Relaxed structures: ScBi2FeO6

In ScBi2FeO6, every Sc atom was replaced by Al, Ru, In or La. Each began in the structure of ScBi2FeO6, and the atoms and the lattice relaxed within its symmetry.

AlBi2FeO6 (R3), held on the lattice of ScBi2FeO6, spin-polarized, relaxed in PBEsol (VASP):
{"group": "R3", "cell": {"a": 5.644, "c": 14.07}, "sites": [["Al", "3a", 0, 0, 0.2826], ["Bi", "3a", 0, 0, 0.4999], ["Bi", "3a", 0, 0, 0.9934], ["Fe", "3a", 0, 0, 0.7723], ["O", "9b", 0.0039, 0.5614, 0.5523], ["O", "9b", 0.0234, 0.4594, 0.047]]}
